Al4AsP3 (Pm-3m)

This crystal was derived from InAs (Fm-3m) by replacing In by Al, then replacing 75% of the As by P in an ordered pattern.

Structure relaxed by PBEsol in the program VASP. Relaxed separately: the machine-learned potential PET-OMat-S and PBE (GPAW).

Computing times, on virtual CPUs of a shared server
Method | k-points | One run
PBEsol (VASP) | 7×7×7 | not given
PBE (GPAW) | 7×7×7 | 35 s on 2 CPUs
PET-OMat-S | n/a | under 1 s on 1 CPU
One run is the wall time to compute the 8-atom cell from scratch, at fixed geometry with those k-points, plus any analysis of its bands, orbitals and charges, which differs between methods.

The density of states is a broadened average over interpolated bands, and can be 20% or more from the value at the Fermi level itself. PBEsol: This metal's shear constants change too much with the k-mesh or smearing to give. The formation energy's elemental references include orthorhombic P.

The crystal is cubic (Pm-3m). Its primitive cell in extended XYZ format, in Å:
8
Lattice="0 5.0902 0 3.5993 0 3.5993 3.5993 0 -3.5993" pbc="T T T"
P 0 0 0
P 1.8 2.545 -1.8
P 1.8 2.545 1.8
As 3.599 0 0
Al 3.599 2.545 0
Al 0 2.545 0
Al 1.8 0 1.8
Al 1.8 0 -1.8

At 0 K, PET-OMat-S finds it unstable, with imaginary vibration at the zone centre (down to 83i cm⁻¹). Its PBEsol energy of mixing from AlAs and AlP in the Fm-3m structure is +15 meV/atom.

Formation energy (eV/atom): PBEsol gives −0.320, PET-OMat-S gives −0.292, PBE gives −0.299
Volume per atom (Å³): PBEsol gives 16.49, PET-OMat-S gives 16.96, PBE gives 16.94
Bulk modulus (GPa): PBEsol gives 104, PET-OMat-S gives 88, PBE gives 96
Density of states within 0.4 eV of E_F (states/eV per atom): PBEsol gives 0.33, PBE gives 0.34

It has no band gap in PBEsol.